Relaxed structures: Sc6CN2

The outermost plane of Sc on both faces of a (100) film of Sc6CN2 was replaced by Al or Ga. The film has 18 atoms in its cell. They relaxed, at the in-plane lattice that an earlier step gave it.

A (100) film of Sc6CN2, about 14 Å thick (on the ordered crystal's own axes), relaxed in PBEsol:
18
Lattice="3.2263 0 0 0 6.5103 0 0 0 24.602" pbc="T T F"
N 0 3.393 6.617
Sc 1.613 4.807 6.582
Sc 1.613 1.852 6.687
Sc 0 0.185 8.919
C 1.613 1.739 8.859
Sc 0 3.291 8.854
Sc 1.613 1.64 11.111
N 0 0.111 11.172
Sc 1.613 5.119 11.238
Sc 0 0.052 13.364
N 1.613 5.06 13.43
Sc 0 3.531 13.491
Sc 1.613 1.88 15.748
C 0 3.432 15.743
Sc 1.613 4.986 15.683
Sc 0 3.319 17.915
Sc 0 0.364 18.02
N 1.613 1.778 17.985

A (100) film of Sc6CN2, about 14 Å thick (on the ordered crystal's own axes), with Al for the outermost Sc, relaxed in PBEsol:
18
Lattice="3.2263 0 0 0 6.5103 0 0 0 24.4379" pbc="T T F"
Al 1.613 1.339 6.804
Al 1.613 5.163 6.79
N 0 4.334 6.87
Sc 0 3.24 8.595
Sc 0 0.095 8.835
C 1.613 1.695 8.794
Sc 1.613 1.638 10.963
N 0 0.105 11.091
Sc 1.613 5.09 11.163
Sc 0 0.081 13.275
N 1.613 5.066 13.347
Sc 0 3.533 13.475
C 0 3.476 15.643
Sc 1.613 5.076 15.603
Sc 1.613 1.931 15.843
Al 0 0.008 17.648
N 1.613 0.837 17.568
Al 0 3.832 17.634

A (100) film of Sc6CN2, about 14 Å thick (on the ordered crystal's own axes), with Ga for the outermost Sc, relaxed in PBEsol:
18
Lattice="3.2263 0 0 0 6.5103 0 0 0 24.4379" pbc="T T F"
Ga 1.613 1.581 6.484
Ga 1.613 5.599 6.53
N 0 4.966 7.421
Sc 0 3.108 8.3
C 1.613 1.515 8.688
Sc 0 0.029 8.843
Sc 1.613 1.636 10.869
N 0 0.057 11.09
Sc 1.613 5.054 11.206
Sc 0 0.117 13.232
N 1.613 5.114 13.348
Sc 0 3.535 13.569
Sc 1.613 5.142 15.595
C 0 3.656 15.75
Sc 1.613 2.063 16.138
N 1.613 0.205 17.016
Ga 0 6.082 17.908
Ga 0 3.59 17.954
